Relaxed structures: InTaO4

A uniaxial stress strained InTaO4 along [010]. Positive strain is tensile. Indices refer to the conventional cell of the ordered crystal (C2/m). The atoms and the rest of the lattice relaxed, so that the only stress is the imposed one.

InTaO4 (C2/m), relaxed in LDA (VASP):
{"group": "C2/m", "cell": {"a": 13.196, "b": 3.861, "c": 6.897, "beta": 107.51}, "sites": [["In", "4i", 0.1923, 0, 0.2956], ["O", "4i", 0.0514, 0, 0.375], ["O", "4i", 0.127, 0.5, 0.693], ["O", "4i", 0.1307, 0, 0.9874], ["O", "4i", 0.2463, 0, 0.6467], ["Ta", "4i", 0.0997, 0, 0.7121]]}

InTaO4 (C2/m), -0.75% uniaxial strain along [010], relaxed in r2SCAN (our DFT code):
{"group": "C2/m", "cell": {"a": 13.308, "b": 3.86, "c": 6.957, "beta": 107.5}, "sites": [["In", "4i", 0.1917, 0, 0.2951], ["O", "4i", 0.0507, 0, 0.3726], ["O", "4i", 0.1263, 0.5, 0.6925], ["O", "4i", 0.1305, 0, 0.9862], ["O", "4i", 0.2461, 0, 0.6479], ["Ta", "4i", 0.0991, 0, 0.7137]]}

InTaO4 (C2/m), -0.75% uniaxial strain along [010], relaxed in PBEsol (our DFT code):
{"group": "C2/m", "cell": {"a": 13.343, "b": 3.853, "c": 6.947, "beta": 107.53}, "sites": [["In", "4i", 0.1914, 0, 0.2949], ["O", "4i", 0.0508, 0, 0.3735], ["O", "4i", 0.1263, 0.5, 0.6923], ["O", "4i", 0.1299, 0, 0.9861], ["O", "4i", 0.2456, 0, 0.6476], ["Ta", "4i", 0.0989, 0, 0.7127]]}

InTaO4 (C2/m), -0.75% uniaxial strain along [010], relaxed in HSE06 (our DFT code):
{"group": "C2/m", "cell": {"a": 13.304, "b": 3.851, "c": 6.949, "beta": 107.51}, "sites": [["In", "4i", 0.1911, 0, 0.2939], ["O", "4i", 0.0508, 0, 0.3731], ["O", "4i", 0.1264, 0.5, 0.6931], ["O", "4i", 0.1301, 0, 0.9854], ["O", "4i", 0.2461, 0, 0.6487], ["Ta", "4i", 0.0991, 0, 0.7133]]}

InTaO4 (C2/m), +0.75% uniaxial strain along [010], relaxed in r2SCAN (our DFT code):
{"group": "C2/m", "cell": {"a": 13.202, "b": 3.918, "c": 6.941, "beta": 107.36}, "sites": [["In", "4i", 0.1938, 0, 0.2954], ["O", "4i", 0.0511, 0, 0.3726], ["O", "4i", 0.1259, 0.5, 0.6937], ["O", "4i", 0.1316, 0, 0.9861], ["O", "4i", 0.2468, 0, 0.6475], ["Ta", "4i", 0.0997, 0, 0.7134]]}

InTaO4 (C2/m), +0.75% uniaxial strain along [010], relaxed in PBEsol (our DFT code):
{"group": "C2/m", "cell": {"a": 13.233, "b": 3.911, "c": 6.932, "beta": 107.39}, "sites": [["In", "4i", 0.1935, 0, 0.2951], ["O", "4i", 0.0512, 0, 0.3735], ["O", "4i", 0.1258, 0.5, 0.6934], ["O", "4i", 0.1311, 0, 0.9859], ["O", "4i", 0.2464, 0, 0.647], ["Ta", "4i", 0.0995, 0, 0.7123]]}

InTaO4 (C2/m), +0.75% uniaxial strain along [010], relaxed in HSE06 (our DFT code):
{"group": "C2/m", "cell": {"a": 13.198, "b": 3.909, "c": 6.932, "beta": 107.36}, "sites": [["In", "4i", 0.1932, 0, 0.2943], ["O", "4i", 0.0512, 0, 0.3731], ["O", "4i", 0.1261, 0.5, 0.6942], ["O", "4i", 0.1313, 0, 0.9853], ["O", "4i", 0.2467, 0, 0.6481], ["Ta", "4i", 0.0997, 0, 0.713]]}

InTaO4 (C2/m), +1.5% uniaxial strain along [010], relaxed in r2SCAN (our DFT code):
{"group": "C2/m", "cell": {"a": 13.154, "b": 3.947, "c": 6.932, "beta": 107.27}, "sites": [["In", "4i", 0.1948, 0, 0.2957], ["O", "4i", 0.0514, 0, 0.3726], ["O", "4i", 0.1257, 0.5, 0.6941], ["O", "4i", 0.1322, 0, 0.9862], ["O", "4i", 0.2471, 0, 0.6473], ["Ta", "4i", 0.0999, 0, 0.7132]]}

InTaO4 (C2/m), +1.5% uniaxial strain along [010], relaxed in PBEsol (our DFT code):
{"group": "C2/m", "cell": {"a": 13.184, "b": 3.94, "c": 6.923, "beta": 107.3}, "sites": [["In", "4i", 0.1945, 0, 0.2954], ["O", "4i", 0.0514, 0, 0.3734], ["O", "4i", 0.1255, 0.5, 0.6938], ["O", "4i", 0.1318, 0, 0.9859], ["O", "4i", 0.2467, 0, 0.6467], ["Ta", "4i", 0.0998, 0, 0.7121]]}

InTaO4 (C2/m), +1.5% uniaxial strain along [010], relaxed in LDA (VASP):
{"group": "C2/m", "cell": {"a": 13.095, "b": 3.919, "c": 6.88, "beta": 107.35}, "sites": [["In", "4i", 0.1944, 0, 0.2959], ["O", "4i", 0.0519, 0, 0.3748], ["O", "4i", 0.1262, 0.5, 0.6938], ["O", "4i", 0.1321, 0, 0.9874], ["O", "4i", 0.247, 0, 0.6461], ["Ta", "4i", 0.1002, 0, 0.7117]]}

InTaO4 (C2/m), +1.5% uniaxial strain along [010], relaxed in r2SCAN+D3(BJ) (our DFT code):
{"group": "C2/m", "cell": {"a": 13.123, "b": 3.941, "c": 6.918, "beta": 107.24}, "sites": [["In", "4i", 0.1949, 0, 0.2957], ["O", "4i", 0.0516, 0, 0.3729], ["O", "4i", 0.1256, 0.5, 0.6942], ["O", "4i", 0.1318, 0, 0.9865], ["O", "4i", 0.2472, 0, 0.6475], ["Ta", "4i", 0.0999, 0, 0.7133]]}

InTaO4 (C2/m), +1.5% uniaxial strain along [010], relaxed in HSE06 (our DFT code):
{"group": "C2/m", "cell": {"a": 13.149, "b": 3.938, "c": 6.924, "beta": 107.28}, "sites": [["In", "4i", 0.1943, 0, 0.2946], ["O", "4i", 0.0514, 0, 0.3731], ["O", "4i", 0.126, 0.5, 0.6947], ["O", "4i", 0.1318, 0, 0.9853], ["O", "4i", 0.247, 0, 0.6478], ["Ta", "4i", 0.1, 0, 0.7128]]}

InTaO4 (C2/m), +1.5% uniaxial strain along [010], other dimensions held, relaxed in r2SCAN (our DFT code):
{"group": "C2/m", "cell": {"a": 13.254, "b": 3.947, "c": 6.949, "beta": 107.43}, "sites": [["In", "4i", 0.1944, 0, 0.2959], ["O", "4i", 0.0508, 0, 0.3717], ["O", "4i", 0.1258, 0.5, 0.6937], ["O", "4i", 0.1327, 0, 0.9858], ["O", "4i", 0.2465, 0, 0.6469], ["Ta", "4i", 0.0998, 0, 0.7129]]}

InTaO4 (C2/m), +1.5% uniaxial strain along [010], other dimensions held, relaxed in PBEsol (our DFT code):
{"group": "C2/m", "cell": {"a": 13.286, "b": 3.94, "c": 6.939, "beta": 107.46}, "sites": [["In", "4i", 0.1941, 0, 0.2957], ["O", "4i", 0.0508, 0, 0.3726], ["O", "4i", 0.1256, 0.5, 0.6933], ["O", "4i", 0.1322, 0, 0.9856], ["O", "4i", 0.2461, 0, 0.6464], ["Ta", "4i", 0.0997, 0, 0.7117]]}

InTaO4 (C2/m), +1.5% uniaxial strain along [010], other dimensions held, relaxed in HSE06 (our DFT code):
{"group": "C2/m", "cell": {"a": 13.25, "b": 3.938, "c": 6.94, "beta": 107.43}, "sites": [["In", "4i", 0.1938, 0, 0.2949], ["O", "4i", 0.0508, 0, 0.3722], ["O", "4i", 0.126, 0.5, 0.6942], ["O", "4i", 0.1323, 0, 0.985], ["O", "4i", 0.2464, 0, 0.6475], ["Ta", "4i", 0.0998, 0, 0.7126]]}
